Relaxed structures: KLaO2

In KLaO2, every O atom was replaced by S or Se. Each began in the structure of KLaO2, and the atoms and the lattice relaxed within its symmetry.

KLaO2 (P63/mmc), relaxed in BEEF-vdW (VASP):
{"group": "P6_3/mmc", "cell": {"a": 3.739, "c": 12.792}, "sites": [["K", "2c", "1/3", "2/3", 0.25], ["La", "2a", 0, 0, 0], ["O", "4f", "1/3", "2/3", 0.595]]}

KLaO2 (P63/mmc), relaxed in LDA (VASP):
{"group": "P6_3/mmc", "cell": {"a": 3.652, "c": 12.206}, "sites": [["K", "2c", "1/3", "2/3", 0.25], ["La", "2a", 0, 0, 0], ["O", "4f", "1/3", "2/3", 0.5969]]}

KLaS2 (P63/mmc), relaxed in PBEsol (our DFT code):
{"group": "P6_3/mmc", "cell": {"a": 4.231, "c": 14.575}, "sites": [["K", "2c", "1/3", "2/3", 0.25], ["La", "2a", 0, 0, 0], ["S", "4f", "1/3", "2/3", 0.6043]]}

KLaS2 (P63/mmc), relaxed in BEEF-vdW (VASP):
{"group": "P6_3/mmc", "cell": {"a": 4.3, "c": 14.951}, "sites": [["K", "2c", "1/3", "2/3", 0.25], ["La", "2a", 0, 0, 0], ["S", "4f", "1/3", "2/3", 0.6034]]}

KLaS2 (P63/mmc), relaxed in LDA (VASP):
{"group": "P6_3/mmc", "cell": {"a": 4.194, "c": 14.311}, "sites": [["K", "2c", "1/3", "2/3", 0.25], ["La", "2a", 0, 0, 0], ["S", "4f", "1/3", "2/3", 0.6059]]}

KLaS2 (P63/mmc), relaxed in r2SCAN+D3(BJ)-ATM (our DFT code):
{"group": "P6_3/mmc", "cell": {"a": 4.259, "c": 14.681}, "sites": [["K", "2c", "1/3", "2/3", 0.25], ["La", "2a", 0, 0, 0], ["S", "4f", "1/3", "2/3", 0.6053]]}

KLaSe2 (P63/mmc), relaxed in PBEsol (our DFT code):
{"group": "P6_3/mmc", "cell": {"a": 4.374, "c": 15.162}, "sites": [["K", "2c", "1/3", "2/3", 0.25], ["La", "2a", 0, 0, 0], ["Se", "4f", "1/3", "2/3", 0.6062]]}

KLaSe2 (P63/mmc), relaxed in BEEF-vdW (VASP):
{"group": "P6_3/mmc", "cell": {"a": 4.46, "c": 15.598}, "sites": [["K", "2c", "1/3", "2/3", 0.25], ["La", "2a", 0, 0, 0], ["Se", "4f", "1/3", "2/3", 0.6051]]}

KLaSe2 (P63/mmc), relaxed in LDA (VASP):
{"group": "P6_3/mmc", "cell": {"a": 4.334, "c": 14.884}, "sites": [["K", "2c", "1/3", "2/3", 0.25], ["La", "2a", 0, 0, 0], ["Se", "4f", "1/3", "2/3", 0.6078]]}

KLaSe2 (P63/mmc), relaxed in r2SCAN+D3(BJ)-ATM (our DFT code):
{"group": "P6_3/mmc", "cell": {"a": 4.403, "c": 15.264}, "sites": [["K", "2c", "1/3", "2/3", 0.25], ["La", "2a", 0, 0, 0], ["Se", "4f", "1/3", "2/3", 0.6071]]}
